Computed properties of Fe3Co3Pt2 (Pmmm)

The starting structure is that of Fe3Pt2Ni3 (Pmmm), with Ni replaced by Co.

We optimised the atoms and lattice with plane-wave PBEsol in Quantum ESPRESSO, keeping the symmetry. We then ran rSCAN (VASP) and LDA (VASP) on the result. For comparison we relaxed it with the machine-learned potential MACE-MPA-0.

Computing times, on virtual CPUs of a shared Intel Xeon server
Method | k-points | One run
PBEsol (Quantum ESPRESSO) | 10×10×5 | 3.7 min on 16 CPUs
LDA (VASP) | 10×10×5 | not given
rSCAN (VASP) | 10×10×5 | not given
MACE-MPA-0 | n/a | under 1 s on 1 CPU
One run is the wall time to compute the 8-atom cell from scratch, at fixed geometry with those k-points, plus any analysis of its bands, orbitals and charges, which differs between methods.

The density of states is a broadened average over interpolated bands, and can be 20% or more from the value at the Fermi level itself. The spins were started parallel, and another order may lie lower. The k-mesh alone can make changes of about 3% in the density of states, so its trend here is hardly resolved.

{"space_group": "Pmmm (No. 47)", "abc_angstrom": [3.613, 3.646, 7.343], "angles": [90, 90, 90], "sites": [["Fe", "2t", 0.5, 0.5, 0.2409], ["Fe", "1d", 0.5, 0, 0.5], ["Co", "1b", 0.5, 0, 0], ["Co", "1g", 0, 0.5, 0.5], ["Co", "1e", 0, 0.5, 0], ["Pt", "2q", 0, 0, 0.2476]]}

At 0 K, MACE-MPA-0 finds no imaginary vibration in a supercell of 32 atoms.

Property | Method and value
Formation energy (eV/atom) | PBEsol gives −0.089, MACE-MPA-0 gives −0.104
Spin moment per atom (μB) | PBEsol gives 1.76, rSCAN gives 1.88, LDA gives 1.60
Volume per atom (Å³) | PBEsol gives 12.09, MACE-MPA-0 gives 12.75
Bulk modulus (GPa) | MACE-MPA-0 gives 197
Density of states at E_F (states/eV per atom) | PBEsol gives 0.98, rSCAN gives 0.70, LDA gives 1.23

It has no band gap in PBEsol, and the states at the Fermi level are mainly Co d and Fe d.